Relaxed structures from a DFT study of Mo on W's site in WO3 (P21/c)

They can include metastable forms and reference structures, such as a clean host or a free molecule. Learned potentials proposed many of the starting structures, and made any amorphous part.

A periodic cell (1 Mo, 48 O and 15 W atoms, charge +1, net moment 1 μB), relaxed in DD-RSH-CAM:
64
Lattice="0 -10.3897 0 10.5708 0 0.0118 5.0934 -5.1948 7.7434" pbc="T T T"
O 9.259 -6.697 0.02
O 9.2 -1.49 0.032
O 3.892 -6.731 0.061
O 0.839 -8.011 0.802
W 6.559 -9.204 1.646
W 1.276 -4.033 1.644
O 2.481 -10.461 1.672
O 5.091 -10.229 1.728
O 7.723 -5.335 1.739
O 10.384 -5.05 1.698
O 5.086 -5.038 1.655
W 6.431 -3.938 1.667
O 7.773 -10.547 1.837
O 10.375 -10.271 1.798
O 2.509 -5.339 1.863
O 8.075 -7.964 2.049
O 5.473 -7.615 2.011
O 10.853 -7.538 2.04
O 2.725 -2.691 2.045
O 10.682 -2.461 2.009
O 5.408 -2.409 2.029
W 3.906 -11.758 2.132
Mo 11.775 -9.332 2.115
W 9.06 -6.486 2.082
O 8.006 -2.809 2.131
W 3.93 -6.66 2.241
W 9.17 -1.484 2.21
O 2.834 -7.992 2.36
O 6.429 -4.16 3.72
O 3.886 -11.489 3.844
O 6.457 -9.273 3.812
O 9.205 -6.308 3.801
O 11.74 -4.068 3.81
O 9.213 -11.574 3.907
O 11.737 -9.401 3.888
O 4.079 -6.243 3.924
W 6.482 -3.861 5.409
W 6.49 -9.016 5.517
W 11.764 -3.814 5.516
O 12.995 -12.92 5.605
O 7.699 -7.715 5.59
O 12.999 -7.711 5.6
O 5.047 -13.169 5.663
O 10.304 -13.132 5.704
O 7.669 -12.968 5.66
O 5.031 -7.913 5.706
O 10.267 -7.921 5.656
W 11.796 -8.968 5.755
O 5.255 -10.522 5.932
O 7.851 -10.363 5.884
O 13.158 -10.349 5.945
O 10.544 -5.319 5.925
O 7.827 -5.137 5.898
O 13.179 -5.145 5.873
W 14.432 -11.62 6.035
W 9.159 -6.436 6.021
W 9.137 -11.626 6.108
O 10.519 -10.518 6.066
W 14.481 -6.378 6.087
O 5.316 -5.253 6.151
O 11.76 -14.163 7.685
O 6.494 -8.967 7.686
O 11.739 -8.831 7.67
O 9.07 -6.665 7.738

A periodic cell (1 Mo, 48 O and 15 W atoms), relaxed in DD-RSH-CAM:
64
Lattice="0 -10.3897 0 10.5708 0 0.0118 5.0934 -5.1948 7.7434" pbc="T T T"
O 3.959 -6.695 0.039
O 9.257 -6.695 0.045
O 3.963 -1.49 0.04
O 9.251 -1.49 0.045
Mo 1.254 -9.209 1.646
W 6.543 -9.171 1.669
W 1.257 -3.98 1.663
W 6.543 -4.006 1.665
O 7.806 -10.454 1.797
O 2.509 -10.442 1.792
O 5.119 -10.257 1.757
O 10.415 -10.249 1.759
O 2.518 -5.255 1.794
O 7.805 -5.271 1.795
O 5.115 -5.069 1.752
O 10.405 -5.061 1.764
O 2.696 -7.879 2.107
O 7.988 -7.88 2.114
O 10.676 -7.652 2.097
O 5.386 -7.646 2.089
O 2.697 -2.67 2.103
O 7.982 -2.688 2.114
O 5.386 -2.454 2.093
O 10.668 -2.441 2.092
W 3.936 -11.784 2.202
W 9.194 -11.786 2.208
W 3.909 -6.598 2.205
W 9.226 -6.598 2.21
O 6.476 -9.294 3.84
O 6.476 -4.106 3.828
O 11.762 -4.093 3.844
O 3.907 -11.481 3.903
O 9.183 -11.483 3.908
O 11.758 -9.3 3.859
O 3.899 -6.29 3.907
O 9.196 -6.289 3.912
W 6.457 -8.994 5.541
W 11.742 -8.995 5.548
W 6.458 -3.809 5.525
W 11.742 -3.797 5.545
O 7.676 -12.903 5.637
O 12.967 -12.896 5.641
O 7.679 -7.7 5.636
O 12.967 -7.7 5.646
O 5 -13.138 5.657
O 10.278 -13.132 5.66
O 4.993 -7.937 5.657
O 10.275 -7.935 5.668
O 5.265 -10.52 5.986
O 10.546 -10.522 5.997
O 7.862 -10.319 5.951
O 13.152 -10.319 5.962
O 5.264 -5.323 5.986
O 10.548 -5.321 5.993
O 7.86 -5.123 5.952
O 13.148 -5.121 5.956
W 9.122 -11.596 6.082
W 14.411 -11.596 6.088
W 9.127 -6.402 6.08
W 14.406 -6.401 6.085
O 6.412 -14.091 7.724
O 11.7 -14.08 7.711
O 6.414 -8.887 7.705
O 11.7 -8.893 7.712

A periodic cell (1 Mo, 48 O and 15 W atoms, charge -1, net moment 1 μB), relaxed in DD-RSH-CAM:
64
Lattice="0 -10.3897 0 10.5708 0 0.0118 5.0934 -5.1948 7.7434" pbc="T T T"
O 3.972 -6.703 0.018
O 9.263 -6.699 0.025
O 3.973 -1.499 0.015
O 9.263 -1.507 0.019
Mo 1.28 -9.116 1.638
W 6.559 -3.918 1.646
W 6.566 -9.112 1.662
W 1.284 -3.92 1.66
O 2.555 -10.495 1.793
O 7.816 -10.443 1.789
O 10.433 -10.357 1.795
O 5.166 -10.294 1.784
O 2.528 -5.271 1.775
O 7.81 -5.238 1.774
O 5.155 -5.089 1.758
O 10.448 -5.121 1.781
O 2.703 -7.857 2.104
O 7.928 -7.844 2.084
O 5.348 -7.687 2.072
O 10.564 -7.716 2.109
O 2.666 -2.695 2.089
O 7.94 -2.647 2.075
O 5.322 -2.498 2.065
O 10.602 -2.55 2.093
W 3.904 -11.696 2.195
W 9.226 -11.7 2.202
W 3.914 -6.535 2.195
W 9.225 -6.526 2.201
O 6.494 -9.297 3.843
O 6.488 -4.103 3.826
O 3.894 -11.482 3.913
O 9.184 -11.48 3.919
O 11.776 -9.307 3.854
O 3.909 -6.271 3.906
O 9.171 -6.27 3.912
O 11.781 -4.119 3.853
W 6.461 -9.003 5.538
W 11.749 -9.001 5.541
W 6.465 -3.816 5.516
W 11.747 -3.809 5.545
O 10.277 -13.14 5.641
O 7.674 -12.897 5.638
O 12.963 -12.892 5.638
O 4.991 -7.945 5.636
O 10.272 -7.94 5.635
O 7.674 -7.695 5.635
O 12.965 -7.69 5.626
O 4.997 -13.145 5.65
O 5.273 -10.529 5.974
O 10.556 -10.525 5.984
O 7.871 -10.314 5.951
O 13.159 -10.311 5.96
O 5.276 -5.328 5.979
O 10.556 -5.33 5.982
O 7.866 -5.115 5.951
O 13.159 -5.115 5.961
W 9.131 -11.604 6.064
W 14.415 -11.605 6.071
W 9.132 -6.412 6.063
W 14.414 -6.41 6.069
O 6.407 -14.083 7.712
O 11.689 -14.08 7.691
O 6.404 -8.887 7.69
O 11.687 -8.87 7.678

A periodic cell (1 Mo, 48 O and 15 W atoms, charge -2), relaxed in DD-RSH-CAM:
64
Lattice="0 -10.3897 0 10.5708 0 0.0118 5.0934 -5.1948 7.7434" pbc="T T T"
O 3.968 -6.684 0.02
O 9.26 -6.685 0.024
O 3.969 -1.484 0.019
O 9.26 -1.486 0.025
Mo 1.269 -9.065 1.657
W 6.553 -9.074 1.671
W 1.267 -3.88 1.665
W 6.555 -3.872 1.662
O 2.577 -10.424 1.821
O 7.838 -10.425 1.808
O 10.465 -10.354 1.837
O 5.197 -10.344 1.809
O 2.563 -5.218 1.801
O 7.843 -5.227 1.794
O 5.199 -5.149 1.797
O 10.481 -5.147 1.814
O 2.631 -7.807 2.091
O 7.901 -7.832 2.082
O 5.282 -7.748 2.067
O 10.544 -7.737 2.088
O 2.62 -2.636 2.075
O 5.28 -2.554 2.052
O 7.911 -2.637 2.068
O 10.564 -2.559 2.08
W 3.889 -11.655 2.202
W 9.214 -11.652 2.211
W 3.901 -6.488 2.206
W 9.204 -6.488 2.211
O 3.891 -11.495 3.931
O 9.165 -11.49 3.939
O 6.496 -9.283 3.86
O 11.781 -9.287 3.876
O 3.897 -6.281 3.93
O 9.161 -6.284 3.936
O 6.498 -4.09 3.851
O 11.783 -4.093 3.867
W 6.462 -3.814 5.543
W 6.454 -9.002 5.557
W 11.747 -8.998 5.564
O 4.977 -7.948 5.65
W 11.74 -3.807 5.563
O 4.984 -13.151 5.663
O 10.264 -13.142 5.656
O 7.658 -12.884 5.666
O 12.948 -12.881 5.664
O 10.261 -7.945 5.656
O 7.659 -7.683 5.66
O 12.95 -7.678 5.657
O 5.275 -10.531 5.971
O 10.556 -10.53 5.984
O 7.872 -10.3 5.956
O 13.163 -10.302 5.963
O 5.28 -5.334 5.982
O 10.557 -5.335 5.976
O 7.87 -5.104 5.961
O 13.162 -5.104 5.963
W 9.127 -11.599 6.066
W 14.412 -11.606 6.069
W 9.126 -6.413 6.063
W 14.413 -6.405 6.071
O 6.391 -14.099 7.715
O 11.674 -14.091 7.689
O 6.386 -8.895 7.684
O 11.677 -8.888 7.681

A periodic cell (1 Mo, 48 O and 15 W atoms, charge +1, net moment 1 μB), relaxed in DD-RSH-CAM:
64
Lattice="0 -10.3897 0 10.5708 0 0.0118 5.0934 -5.1948 7.7434" pbc="T T T"
O 3.952 -6.709 0.035
O 9.259 -6.718 0.06
O 4.017 -1.528 0.061
O 9.25 -1.491 0.058
O 2.542 -10.432 1.742
W 6.559 -9.182 1.679
Mo 1.108 -8.989 1.652
O 5.114 -5.078 1.732
W 1.26 -3.998 1.668
W 6.49 -3.963 1.661
O 7.84 -10.45 1.804
O 5.103 -10.257 1.763
O 10.495 -10.264 1.751
O 2.534 -5.268 1.818
O 7.792 -5.26 1.755
O 10.405 -5.07 1.759
O 2.727 -7.955 2.091
O 7.988 -7.875 2.138
O 5.404 -7.652 2.071
O 10.661 -7.593 2.115
O 7.984 -2.71 2.121
O 2.683 -2.614 2.094
O 10.673 -2.465 2.08
W 3.972 -11.782 2.228
W 9.199 -11.819 2.2
W 3.924 -6.618 2.191
W 9.105 -6.494 2.211
O 5.416 -2.463 2.157
O 6.472 -9.3 3.837
O 11.763 -9.296 3.838
O 6.491 -4.16 3.819
O 11.77 -4.095 3.834
O 3.916 -11.47 3.917
O 9.209 -11.493 3.892
O 3.914 -6.326 3.887
O 9.14 -6.229 3.905
W 6.468 -9.006 5.541
W 11.744 -9.004 5.529
W 6.466 -3.823 5.508
W 11.754 -3.811 5.537
O 5.02 -13.13 5.633
O 7.702 -12.933 5.607
O 12.988 -12.921 5.646
O 10.293 -7.916 5.634
O 7.7 -7.718 5.642
O 12.988 -7.727 5.644
O 10.303 -13.126 5.665
O 5.014 -7.934 5.674
O 7.85 -10.347 5.935
O 13.137 -5.151 5.944
O 5.253 -10.512 6.006
O 10.533 -10.507 5.999
O 13.134 -10.341 5.975
O 5.25 -5.315 5.993
O 10.532 -5.312 5.993
O 7.84 -5.141 6.013
W 9.128 -11.609 6.077
W 14.415 -11.606 6.104
W 9.13 -6.413 6.108
W 14.411 -6.415 6.094
O 11.717 -14.1 7.727
O 6.355 -13.991 7.729
O 6.44 -8.908 7.716
O 11.668 -8.855 7.719

A periodic cell (48 O and 16 W atoms), relaxed in HSE06:
64
Lattice="0 -10.3897 0 10.5708 0 0.0118 5.0934 -5.1948 7.7434" pbc="T T T"
O 3.958 -6.777 0.048
O 3.973 -1.579 0.049
O 9.26 -6.771 0.057
O 9.238 -1.583 0.053
O 2.503 -10.482 1.728
O 7.783 -10.477 1.741
O 5.091 -10.234 1.713
O 10.378 -10.24 1.705
W 1.25 -9.171 1.655
W 6.53 -9.146 1.669
O 2.499 -5.282 1.732
O 7.783 -5.288 1.734
O 5.088 -5.034 1.698
O 10.381 -5.039 1.72
W 6.535 -3.975 1.661
W 1.247 -3.949 1.658
O 5.408 -7.612 2.143
O 10.693 -2.423 2.148
W 3.928 -11.762 2.215
W 9.189 -11.757 2.221
O 2.715 -7.906 2.174
O 8.007 -7.901 2.169
O 10.701 -7.626 2.157
W 3.903 -6.565 2.212
W 9.215 -6.568 2.219
O 2.719 -2.709 2.161
O 8.004 -2.712 2.185
O 5.414 -2.423 2.154
O 6.486 -9.37 3.833
O 11.768 -9.383 3.84
O 6.481 -4.189 3.834
O 11.774 -4.174 3.838
O 3.892 -11.399 3.917
O 9.178 -11.391 3.922
O 3.889 -6.197 3.914
O 9.184 -6.204 3.921
W 6.454 -8.998 5.534
W 11.743 -9.006 5.539
W 6.457 -3.811 5.534
W 11.74 -3.804 5.539
O 4.95 -13.168 5.598
O 10.234 -13.167 5.604
O 7.64 -12.853 5.574
O 12.926 -12.851 5.592
O 4.948 -7.971 5.599
O 10.236 -7.974 5.606
O 7.642 -7.655 5.583
O 12.926 -7.657 5.579
O 5.305 -10.553 6.036
O 7.896 -10.273 6.018
O 13.184 -10.275 6.023
O 5.3 -5.36 6.046
O 10.591 -5.358 6.044
O 7.899 -5.08 6.017
O 13.18 -5.077 6.023
W 9.126 -11.605 6.09
W 14.418 -11.607 6.096
O 10.587 -10.555 6.051
W 9.132 -6.411 6.089
W 14.41 -6.41 6.096
O 6.409 -13.998 7.697
O 11.687 -13.996 7.708
O 6.403 -8.801 7.695
O 11.7 -8.799 7.702

A periodic cell (48 O and 16 W atoms), relaxed in DD-RSH-CAM:
64
Lattice="0 -10.3897 0 10.5708 0 0.0118 5.0934 -5.1948 7.7434" pbc="T T T"
O 3.952 -6.7 0.04
O 9.261 -6.691 0.05
O 3.974 -1.5 0.042
O 9.233 -1.505 0.046
W 1.253 -9.185 1.662
W 6.531 -9.149 1.677
W 1.247 -3.953 1.666
W 6.537 -3.99 1.668
O 2.556 -10.427 1.791
O 7.837 -10.419 1.803
O 5.149 -10.293 1.775
O 10.436 -10.3 1.763
O 2.551 -5.226 1.794
O 7.837 -5.232 1.796
O 5.144 -5.095 1.754
O 10.439 -5.099 1.782
O 2.655 -7.852 2.11
O 7.95 -7.843 2.103
O 5.344 -7.67 2.085
O 10.638 -7.688 2.101
O 2.66 -2.653 2.095
O 7.944 -2.655 2.125
O 5.351 -2.483 2.1
O 10.628 -2.481 2.09
W 3.923 -11.77 2.209
W 9.175 -11.762 2.216
W 3.886 -6.571 2.205
W 9.212 -6.575 2.212
O 6.483 -9.291 3.841
O 11.762 -9.308 3.848
O 6.474 -4.117 3.843
O 11.769 -4.093 3.847
O 3.891 -11.49 3.91
O 9.177 -11.479 3.916
O 3.886 -6.287 3.906
O 9.184 -6.295 3.914
W 6.454 -9.001 5.542
W 11.742 -9.011 5.548
W 6.456 -3.816 5.542
W 11.739 -3.807 5.547
O 7.672 -12.905 5.637
O 12.959 -7.71 5.644
O 4.988 -13.139 5.655
O 10.271 -13.138 5.661
O 12.96 -12.902 5.661
O 4.986 -7.942 5.656
O 10.274 -7.946 5.663
O 7.675 -7.707 5.651
O 5.258 -10.523 5.979
O 10.539 -10.526 5.996
O 7.853 -10.324 5.957
O 13.142 -10.327 5.963
O 5.252 -5.331 5.99
O 10.544 -5.328 5.987
O 7.857 -5.132 5.956
O 13.136 -5.129 5.961
W 9.117 -11.607 6.083
W 14.411 -11.608 6.09
W 9.126 -6.413 6.083
W 14.401 -6.412 6.09
O 6.403 -14.092 7.704
O 11.679 -14.087 7.717
O 6.394 -8.892 7.704
O 11.693 -8.89 7.711

A periodic cell (1 Mo, 48 O and 15 W atoms, charge -2), relaxed in r2SCAN:
64
Lattice="0 -10.3897 0 10.5708 0 0.0118 5.0934 -5.1948 7.7434" pbc="T T T"
O 3.956 -6.838 0.037
O 9.249 -6.836 0.044
O 3.957 -1.634 0.036
O 9.251 -1.636 0.041
O 2.482 -10.515 1.698
O 7.753 -10.524 1.69
O 10.371 -10.253 1.722
O 5.092 -10.243 1.709
Mo 1.27 -9.05 1.652
W 6.556 -9.061 1.67
O 2.471 -5.323 1.682
O 7.752 -5.327 1.679
O 10.373 -5.05 1.711
O 5.09 -5.049 1.696
W 1.27 -3.867 1.665
W 6.556 -3.861 1.66
W 3.892 -11.65 2.206
W 9.202 -11.646 2.212
O 2.71 -7.914 2.207
O 7.997 -7.933 2.202
O 5.378 -7.648 2.169
O 10.649 -7.65 2.184
W 3.901 -6.471 2.21
W 9.195 -6.468 2.215
O 2.713 -2.738 2.196
O 8.002 -2.74 2.187
O 5.38 -2.454 2.157
O 10.663 -2.461 2.183
O 6.512 -9.434 3.845
O 6.511 -4.245 3.832
O 3.885 -11.344 3.946
O 11.796 -9.444 3.864
O 3.89 -6.133 3.944
O 9.157 -6.136 3.95
O 11.798 -4.242 3.852
O 9.163 -11.341 3.952
W 6.451 -9.019 5.549
W 6.458 -3.833 5.532
O 4.904 -13.228 5.563
O 10.184 -13.221 5.558
O 7.576 -12.794 5.559
O 12.868 -12.789 5.559
W 11.743 -9.016 5.557
O 4.898 -8.026 5.552
O 10.181 -8.022 5.558
O 7.578 -7.593 5.554
O 12.87 -7.59 5.552
W 11.737 -3.823 5.554
W 9.13 -11.621 6.076
W 14.416 -11.625 6.081
O 5.36 -10.613 6.068
O 10.642 -10.612 6.081
O 7.958 -10.207 6.067
O 13.248 -10.208 6.076
W 9.13 -6.431 6.072
W 14.415 -6.426 6.079
O 5.364 -5.417 6.069
O 10.643 -5.416 6.072
O 7.956 -5.009 6.067
O 13.246 -5.011 6.074
O 6.386 -13.948 7.692
O 11.674 -13.942 7.677
O 6.386 -8.745 7.672
O 11.675 -8.737 7.666
